Computed properties of Al3Ti2N3O4 (I-4m2)

Al3Ti2N3O4 was modelled from La3Ti2N3O4 (I-4m2) by replacing La by Al.

How was it computed?
We optimised the atoms and lattice with plane-wave PBEsol in VASP, keeping the symmetry. For comparison we relaxed it with the machine-learned potential SevenNet-l3i5.

Computing times, on virtual CPUs of a shared server
Method | k-points | One run
PBEsol (VASP) | 8×8×8 | 3.3 min on 1 CPU
LAK (VASP) | 8×8×8 | 4.7 min on 2 CPUs
SevenNet-l3i5 | n/a | under 1 s on 1 CPU
One run is the wall time to compute the 12-atom cell from scratch, at fixed geometry with those k-points, plus any analysis of its bands, orbitals and charges, which differs between methods.

A machine-learned potential finds that this structure, once disturbed, distorts and gains at least 615 meV per atom. The density of states is a broadened average over interpolated bands, and can be 20% or more from the value at the Fermi level itself. The orbitals' densities at the program's own Fermi level add up to more than the PBEsol density of states. Two such values in three are over 10% too low, and some by half.

Where are the atoms?
data_Al3Ti2N3O4
_symmetry_space_group_name_H-M 'I-4m2'
_symmetry_Int_Tables_number 119
_cell_length_a 3.792
_cell_length_b 3.792
_cell_length_c 17.88
_cell_angle_alpha 90
_cell_angle_beta 90
_cell_angle_gamma 90
loop_
_atom_site_label
_atom_site_fract_x
_atom_site_fract_y
_atom_site_fract_z
N1 0 0 0.5
N2 0 0.5 0.127
O1 0 0 0.2731
O2 0.5 0 0.1315
Ti1 0 0 0.3853
Al1 0 0 0
Al2 0 0 0.1777

What does the calculation predict?
Formation energy (eV/atom): PBEsol gives −1.481, SevenNet-l3i5 gives −1.442
Volume per atom (Å³): PBEsol gives 10.71, SevenNet-l3i5 gives 11.09
Density of states within 0.4 eV of E_F (states/eV per atom): PBEsol gives 0.33

It has no band gap in PBEsol, and the states at the Fermi level are mainly O p and N p.

What is known of its stability?
At 0 K, SevenNet-l3i5 finds it unstable, with imaginary vibration at the zone centre (down to 312i cm⁻¹).